Relaxed structures: Fe5B2Si

A uniaxial stress strained Fe5B2Si along [001]. Positive strain is tensile. Indices refer to the conventional cell of the ordered crystal (I4/mcm). The atoms and the rest of the lattice relaxed, so that the only stress is the imposed one.

Fe5B2Si (I4/mcm), spin-polarized, relaxed in PBE (GPAW):
{"group": "I4/mcm", "cell": {"a": 5.529, "c": 10.335}, "sites": [["B", "8h", 0.1187, 0.3813, 0], ["Fe", "4c", 0, 0, 0], ["Fe", "16l", 0.1693, 0.3307, 0.3637], ["Si", "4a", 0, 0, 0.25]]}

Fe5B2Si (I4/mcm), -0.75% uniaxial strain along [001], spin-polarized, relaxed in PBE (GPAW):
{"group": "I4/mcm", "cell": {"a": 5.541, "c": 10.257}, "sites": [["B", "8h", 0.1189, 0.3811, 0], ["Fe", "4c", 0, 0, 0], ["Fe", "16l", 0.169, 0.331, 0.3634], ["Si", "4a", 0, 0, 0.25]]}

Fe5B2Si (I4/mcm), +0.75% uniaxial strain along [001], spin-polarized, relaxed in PBE (GPAW):
{"group": "I4/mcm", "cell": {"a": 5.517, "c": 10.412}, "sites": [["B", "8h", 0.1186, 0.3814, 0], ["Fe", "4c", 0, 0, 0], ["Fe", "16l", 0.1697, 0.3303, 0.364], ["Si", "4a", 0, 0, 0.25]]}

Fe5B2Si (I4/mcm), +1.5% uniaxial strain along [001], spin-polarized, relaxed in PBE (GPAW):
{"group": "I4/mcm", "cell": {"a": 5.505, "c": 10.49}, "sites": [["B", "8h", 0.1185, 0.3815, 0], ["Fe", "4c", 0, 0, 0], ["Fe", "16l", 0.17, 0.33, 0.3644], ["Si", "4a", 0, 0, 0.25]]}

Fe5B2Si (I4/mcm), +1.5% uniaxial strain along [001], other dimensions held, spin-polarized, relaxed in PBE (GPAW):
{"group": "I4/mcm", "cell": {"a": 5.529, "c": 10.49}, "sites": [["B", "8h", 0.1181, 0.3819, 0], ["Fe", "4c", 0, 0, 0], ["Fe", "16l", 0.1703, 0.3297, 0.3645], ["Si", "4a", 0, 0, 0.25]]}
